Orthorhombic Ti2Hf3Nb2C7 from first principles

The starting structure is that of HfC (Fm-3m), with 2/7 of the Hf replaced by Ti and 2/7 of the Hf replaced by Nb in one ordered arrangement.

How was it computed?
PBEsol: plane-wave DFT (VASP), gave the structure
MACE-MPA-0: machine-learned potential, relaxed for itself
r2SCAN: meta-GGA DFT (VASP), relaxed for itself

Computing times, on virtual CPUs of a shared server
Method | k-points | One run
PBEsol (VASP) | 10×10×10 | 4.8 min on 8 CPUs
r2SCAN (VASP) | 10×10×10 | 5.1 min on 16 CPUs
MACE-MPA-0 | n/a | under 1 s on 1 CPU
One run is the wall time to compute the 14-atom cell from scratch, at fixed geometry with those k-points, plus any analysis of its bands, orbitals and charges, which differs between methods.

The density of states is a broadened average over interpolated bands, and can be 20% or more from the value at the Fermi level itself. The formation energy's elemental references include diamond-cubic C. The k-mesh alone can make changes of about 3% in the density of states, so its trend here is hardly resolved.

Where are the atoms?
Orthorhombic, Imm2 (No. 44), with a = 3.167 Å, b = 4.482 Å, c = 22.118 Å
C 2b (1/2, 0, 0.3558), 2b (0, 1/2, 0.2841), 2b (1/2, 0, 0.2119), 2b (0, 1/2, 0.1391), 2b (1/2, 0, 0.0734), 2b (0, 1/2, 0.0044), 2b (0, 1/2, 0.4316)
Ti 2a (0, 0, 0.1411), 2a (0, 0, 0.5724)
Nb 2a (0, 0, 0.0043), 2a (0, 0, 0.2831)
Hf 2a (0, 0, 0.4309), 2a (0, 0, 0.8574), 2a (0, 0, 0.7106)

What is known of its stability?
At 0 K, MACE-MPA-0 finds no imaginary vibration in a supercell of 56 atoms.

What does the calculation predict?
Formation energy (eV/atom): PBEsol gives −0.887, MACE-MPA-0 gives −0.836
Volume per atom (Å³): PBEsol gives 11.21, MACE-MPA-0 gives 11.60, r2SCAN gives 11.50
Bulk modulus (GPa): MACE-MPA-0 gives 273
Density of states within 0.4 eV of E_F (states/eV per atom): PBEsol gives 0.25, r2SCAN gives 0.23

It has no band gap in PBEsol, and the states at the Fermi level are mainly C p, Nb d and Ti d.